Relaxed structures: TiO2

Shear strain was applied to TiO2 between [001] and [100]. The strain is the decrease of the right angle between them, in hundredths of a radian. Only the atoms relaxed in the strained cells.

TiO2 (P42/mnm), +1.5% shear strain between [001] and [100], relaxed in PBEsol (VASP):
{"group": "P2_1/c", "cell": {"a": 2.943, "b": 4.594, "c": 5.419, "beta": 122.03}, "sites": [["O", "4e", 0.307, 0.6958, 0.3045], ["Ti", "2a", 0, 0, 0]]}

TiO2 (P42/mnm), +3% shear strain between [001] and [100], relaxed in PBEsol (VASP):
{"group": "P2_1/c", "cell": {"a": 2.943, "b": 4.594, "c": 5.382, "beta": 121.42}, "sites": [["O", "4e", 0.3089, 0.6954, 0.3041], ["Ti", "2a", 0, 0, 0]]}

TiO2 (P42/mnm), +4.5% shear strain between [001] and [100], relaxed in PBEsol (VASP):
{"group": "P2_1/c", "cell": {"a": 2.943, "b": 4.594, "c": 5.345, "beta": 120.8}, "sites": [["O", "4e", 0.3114, 0.6957, 0.3043], ["Ti", "2a", 0, 0, 0]]}
